Relaxed structures: Ca2RhCuGa

Hydrostatic pressure was applied to Ca2RhCuGa. The atoms and the lattice relaxed at each pressure.

Ca2RhCuGa (Imm2), relaxed in PBEsol (our DFT code):
{"group": "Imm2", "cell": {"a": 4.155, "b": 8.909, "c": 5.404}, "sites": [["Ca", "4d", 0, 0.3038, 0.0013], ["Cu", "2a", 0, 0, 0.2547], ["Ga", "2b", 0, 0.5, 0.4923], ["Rh", "2a", 0, 0, 0.7447]]}

Ca2RhCuGa (Imm2), relaxed in LDA (VASP):
{"group": "Imm2", "cell": {"a": 4.114, "b": 8.756, "c": 5.34}, "sites": [["Ca", "4d", 0, 0.3035, 0.0014], ["Cu", "2a", 0, 0, 0.2543], ["Ga", "2b", 0, 0.5, 0.4939], ["Rh", "2a", 0, 0, 0.7432]]}

Ca2RhCuGa (Imm2), relaxed in r2SCAN+SOC (our DFT code):
{"group": "Imm2", "cell": {"a": 4.174, "b": 9.018, "c": 5.451}, "sites": [["Ca", "4d", 0, 0.3049, 0.0007], ["Cu", "2a", 0, 0, 0.2535], ["Ga", "2b", 0, 0.5, 0.4916], ["Rh", "2a", 0, 0, 0.7478]]}

Ca2RhCuGa (Imm2), relaxed in OFR2 (VASP):
{"group": "Imm2", "cell": {"a": 4.15, "b": 8.942, "c": 5.408}, "sites": [["Ca", "4d", 0, 0.3043, 0.0008], ["Cu", "2a", 0, 0, 0.2543], ["Ga", "2b", 0, 0.5, 0.4923], ["Rh", "2a", 0, 0, 0.7461]]}

Ca2RhCuGa (Imm2), relaxed in HISS (our DFT code):
{"group": "Imm2", "cell": {"a": 4.175, "b": 9.056, "c": 5.568}, "sites": [["Ca", "4d", 0, 0.3053, 0.001], ["Cu", "2a", 0, 0, 0.2537], ["Ga", "2b", 0, 0.5, 0.4836], ["Rh", "2a", 0, 0, 0.755]]}

Ca2RhCuGa (Imm2), relaxed in HSE06 (our DFT code):
{"group": "Imm2", "cell": {"a": 4.188, "b": 9.062, "c": 5.547}, "sites": [["Ca", "4d", 0, 0.3048, 0.001], ["Cu", "2a", 0, 0, 0.2556], ["Ga", "2b", 0, 0.5, 0.4844], ["Rh", "2a", 0, 0, 0.7522]]}

Ca2RhCuGa (Imm2), at 0.5 GPa, relaxed in r2SCAN (our DFT code):
{"group": "Imm2", "cell": {"a": 4.166, "b": 8.982, "c": 5.441}, "sites": [["Ca", "4d", 0, 0.3046, 0.0007], ["Cu", "2a", 0, 0, 0.2537], ["Ga", "2b", 0, 0.5, 0.4919], ["Rh", "2a", 0, 0, 0.7472]]}

Ca2RhCuGa (Imm2), at 0.5 GPa, relaxed in PBEsol (our DFT code):
{"group": "Imm2", "cell": {"a": 4.148, "b": 8.873, "c": 5.394}, "sites": [["Ca", "4d", 0, 0.3035, 0.0013], ["Cu", "2a", 0, 0, 0.2548], ["Ga", "2b", 0, 0.5, 0.4927], ["Rh", "2a", 0, 0, 0.7442]]}

Ca2RhCuGa (Imm2), at 0.5 GPa, relaxed in r2SCAN+SOC (our DFT code):
{"group": "Imm2", "cell": {"a": 4.167, "b": 8.983, "c": 5.44}, "sites": [["Ca", "4d", 0, 0.3046, 0.0007], ["Cu", "2a", 0, 0, 0.2537], ["Ga", "2b", 0, 0.5, 0.492], ["Rh", "2a", 0, 0, 0.7472]]}

Ca2RhCuGa (Imm2), at 0.5 GPa, relaxed in HISS (our DFT code):
{"group": "Imm2", "cell": {"a": 4.168, "b": 9.018, "c": 5.554}, "sites": [["Ca", "4d", 0, 0.305, 0.0008], ["Cu", "2a", 0, 0, 0.2541], ["Ga", "2b", 0, 0.5, 0.4841], ["Rh", "2a", 0, 0, 0.7544]]}

Ca2RhCuGa (Imm2), at 0.5 GPa, relaxed in HSE06 (our DFT code):
{"group": "Imm2", "cell": {"a": 4.18, "b": 9.025, "c": 5.533}, "sites": [["Ca", "4d", 0, 0.3044, 0.0009], ["Cu", "2a", 0, 0, 0.2559], ["Ga", "2b", 0, 0.5, 0.4849], ["Rh", "2a", 0, 0, 0.7516]]}

Ca2RhCuGa (Imm2), at 1 GPa, relaxed in r2SCAN (our DFT code):
{"group": "Imm2", "cell": {"a": 4.16, "b": 8.947, "c": 5.431}, "sites": [["Ca", "4d", 0, 0.3042, 0.0007], ["Cu", "2a", 0, 0, 0.2539], ["Ga", "2b", 0, 0.5, 0.4923], ["Rh", "2a", 0, 0, 0.7467]]}

Ca2RhCuGa (Imm2), at 1 GPa, relaxed in PBEsol (our DFT code):
{"group": "Imm2", "cell": {"a": 4.142, "b": 8.839, "c": 5.384}, "sites": [["Ca", "4d", 0, 0.3033, 0.0012], ["Cu", "2a", 0, 0, 0.255], ["Ga", "2b", 0, 0.5, 0.4931], ["Rh", "2a", 0, 0, 0.7438]]}

Ca2RhCuGa (Imm2), at 1 GPa, relaxed in r2SCAN+SOC (our DFT code):
{"group": "Imm2", "cell": {"a": 4.16, "b": 8.948, "c": 5.429}, "sites": [["Ca", "4d", 0, 0.3042, 0.0007], ["Cu", "2a", 0, 0, 0.2539], ["Ga", "2b", 0, 0.5, 0.4923], ["Rh", "2a", 0, 0, 0.7467]]}

Ca2RhCuGa (Imm2), at 1 GPa, relaxed in HISS (our DFT code):
{"group": "Imm2", "cell": {"a": 4.161, "b": 8.983, "c": 5.54}, "sites": [["Ca", "4d", 0, 0.3046, 0.0007], ["Cu", "2a", 0, 0, 0.2545], ["Ga", "2b", 0, 0.5, 0.4846], ["Rh", "2a", 0, 0, 0.7538]]}

Ca2RhCuGa (Imm2), at 1 GPa, relaxed in HSE06 (our DFT code):
{"group": "Imm2", "cell": {"a": 4.173, "b": 8.99, "c": 5.52}, "sites": [["Ca", "4d", 0, 0.3041, 0.0008], ["Cu", "2a", 0, 0, 0.2562], ["Ga", "2b", 0, 0.5, 0.4854], ["Rh", "2a", 0, 0, 0.7511]]}

Ca2RhCuGa (Imm2), at 1.5 GPa, relaxed in r2SCAN (our DFT code):
{"group": "Imm2", "cell": {"a": 4.153, "b": 8.913, "c": 5.421}, "sites": [["Ca", "4d", 0, 0.3039, 0.0007], ["Cu", "2a", 0, 0, 0.254], ["Ga", "2b", 0, 0.5, 0.4927], ["Rh", "2a", 0, 0, 0.7462]]}

Ca2RhCuGa (Imm2), at 1.5 GPa, relaxed in PBEsol (our DFT code):
{"group": "Imm2", "cell": {"a": 4.135, "b": 8.807, "c": 5.376}, "sites": [["Ca", "4d", 0, 0.303, 0.0012], ["Cu", "2a", 0, 0, 0.2551], ["Ga", "2b", 0, 0.5, 0.4934], ["Rh", "2a", 0, 0, 0.7434]]}

Ca2RhCuGa (Imm2), at 1.5 GPa, relaxed in r2SCAN+SOC (our DFT code):
{"group": "Imm2", "cell": {"a": 4.153, "b": 8.915, "c": 5.419}, "sites": [["Ca", "4d", 0, 0.3039, 0.0007], ["Cu", "2a", 0, 0, 0.2541], ["Ga", "2b", 0, 0.5, 0.4927], ["Rh", "2a", 0, 0, 0.7462]]}

Ca2RhCuGa (Imm2), at 1.5 GPa, relaxed in HISS (our DFT code):
{"group": "Imm2", "cell": {"a": 4.154, "b": 8.948, "c": 5.527}, "sites": [["Ca", "4d", 0, 0.3043, 0.0006], ["Cu", "2a", 0, 0, 0.2548], ["Ga", "2b", 0, 0.5, 0.485], ["Rh", "2a", 0, 0, 0.7532]]}

Ca2RhCuGa (Imm2), at 1.5 GPa, relaxed in HSE06 (our DFT code):
{"group": "Imm2", "cell": {"a": 4.166, "b": 8.956, "c": 5.508}, "sites": [["Ca", "4d", 0, 0.3038, 0.0008], ["Cu", "2a", 0, 0, 0.2564], ["Ga", "2b", 0, 0.5, 0.4858], ["Rh", "2a", 0, 0, 0.7505]]}

Ca2RhCuGa (Imm2), at 2 GPa, relaxed in r2SCAN (our DFT code):
{"group": "Imm2", "cell": {"a": 4.147, "b": 8.882, "c": 5.411}, "sites": [["Ca", "4d", 0, 0.3036, 0.0007], ["Cu", "2a", 0, 0, 0.2542], ["Ga", "2b", 0, 0.5, 0.493], ["Rh", "2a", 0, 0, 0.7457]]}

Ca2RhCuGa (Imm2), at 2 GPa, relaxed in PBEsol (our DFT code):
{"group": "Imm2", "cell": {"a": 4.129, "b": 8.775, "c": 5.366}, "sites": [["Ca", "4d", 0, 0.3028, 0.0012], ["Cu", "2a", 0, 0, 0.2552], ["Ga", "2b", 0, 0.5, 0.4937], ["Rh", "2a", 0, 0, 0.743]]}

Ca2RhCuGa (Imm2), at 2 GPa, relaxed in LDA (VASP):
{"group": "Imm2", "cell": {"a": 4.091, "b": 8.635, "c": 5.306}, "sites": [["Ca", "4d", 0, 0.3025, 0.0014], ["Cu", "2a", 0, 0, 0.2547], ["Ga", "2b", 0, 0.5, 0.4952], ["Rh", "2a", 0, 0, 0.7417]]}

Ca2RhCuGa (Imm2), at 2 GPa, relaxed in r2SCAN+SOC (our DFT code):
{"group": "Imm2", "cell": {"a": 4.147, "b": 8.884, "c": 5.41}, "sites": [["Ca", "4d", 0, 0.3036, 0.0006], ["Cu", "2a", 0, 0, 0.2542], ["Ga", "2b", 0, 0.5, 0.493], ["Rh", "2a", 0, 0, 0.7458]]}

Ca2RhCuGa (Imm2), at 2 GPa, relaxed in OFR2 (VASP):
{"group": "Imm2", "cell": {"a": 4.124, "b": 8.816, "c": 5.369}, "sites": [["Ca", "4d", 0, 0.3033, 0.0007], ["Cu", "2a", 0, 0, 0.2548], ["Ga", "2b", 0, 0.5, 0.4937], ["Rh", "2a", 0, 0, 0.7443]]}

Ca2RhCuGa (Imm2), at 2 GPa, relaxed in HISS (our DFT code):
{"group": "Imm2", "cell": {"a": 4.147, "b": 8.916, "c": 5.515}, "sites": [["Ca", "4d", 0, 0.3041, 0.0005], ["Cu", "2a", 0, 0, 0.2551], ["Ga", "2b", 0, 0.5, 0.4854], ["Rh", "2a", 0, 0, 0.7527]]}

Ca2RhCuGa (Imm2), at 2 GPa, relaxed in HSE06 (our DFT code):
{"group": "Imm2", "cell": {"a": 4.159, "b": 8.924, "c": 5.496}, "sites": [["Ca", "4d", 0, 0.3036, 0.0007], ["Cu", "2a", 0, 0, 0.2566], ["Ga", "2b", 0, 0.5, 0.4863], ["Rh", "2a", 0, 0, 0.75]]}
